CdSnGeZnS4 (Pm)

CdSnGeZnS4 was built from CdSn2ZnO4 (Pm; itself made from SnO by substitution) by replacing 50% of the Sn by Ge in an ordered pattern, then replacing O by S.

Method
We optimised the atoms and lattice with plane-wave r2SCAN in our DFT code, keeping the symmetry. We then ran G0W0@r2SCAN (VASP) on the result.

Computing times, on virtual CPUs of a shared AMD EPYC server
Method | k-points | One run
r2SCAN (our DFT code) | 5×7×3 | 70 s on 1 CPU
DD-r2SCANH (VASP) | 3×4×2 | not given
HSE06 (our DFT code) | 3×4×2 | 64 s on 1 CPU
G0W0@r2SCAN (VASP) | 2×3×1 | not given
evGW0@r2SCAN (VASP) | 2×3×1 | not given
RPA@r2SCAN (VASP) | n/a | not given
One run is the wall time to compute the 8-atom cell from scratch, at fixed geometry with those k-points, plus any analysis of its bands, orbitals and charges, which differs between methods. One run of DD-r2SCANH (VASP) leaves out the run for its permittivity. Semilocal runs correct the energies, forces and stresses of HSE06 (our DFT code) for a coarse k-mesh, and a single run's time leaves them out. The RPA's time for a cell covers about twenty starts of its program, on the primitive cell and several k-meshes, which count as one run.

An atom moved by 1.2 Å as the cell relaxed, so its bonds may not be those that it was built with. The cell's proportions changed by 31% as it relaxed. The G0W0@r2SCAN k-mesh misses a band edge, which was reached by a step of 0.11 eV along the r2SCAN bands. The formation energy's elemental references include the S8 molecule.

Structure
data_CdSnGeZnS4
_symmetry_space_group_name_H-M 'Pm'
_symmetry_Int_Tables_number 6
_cell_length_a 5.175
_cell_length_b 3.903
_cell_length_c 9.6
_cell_angle_alpha 90
_cell_angle_beta 103.86
_cell_angle_gamma 90
loop_
_atom_site_label
_atom_site_fract_x
_atom_site_fract_y
_atom_site_fract_z
S1 0.2377 0 0.4718
S2 0.1266 0.5 0.1403
S3 0.5269 0 0.9546
S4 0.8413 0.5 0.7074
Zn1 0.7718 0.5 0.9309
Cd1 0.1491 0 0.7267
Ge1 0.4331 0 0.1894
Sn1 0.9136 0.5 0.3789

Properties
Property | Method and value
Band gap (eV) | r2SCAN gives 1.00, G0W0@r2SCAN gives 1.51
Formation energy (eV/atom) | r2SCAN gives −0.573
Volume per atom (Å³) | r2SCAN gives 23.53

In r2SCAN the gap is indirect; the valence edge is mainly S p. The self-consistent evGW0@r2SCAN in the program VASP gives a band gap of 1.60 eV. mBEEF in the program VASP has no result, as its relaxation didn't settle in 14 steps.

Stability
At 0 K, r2SCAN finds no imaginary vibration at the zone centre. The RPA's numerical error is about 5 meV per atom in a crystal with a clear gap and 15 in one without, or at times three times that, so it doesn't resolve smaller differences. In RPA@r2SCAN (VASP), at the r2SCAN geometry, this crystal's formation energy from the elements is −0.615 eV/atom.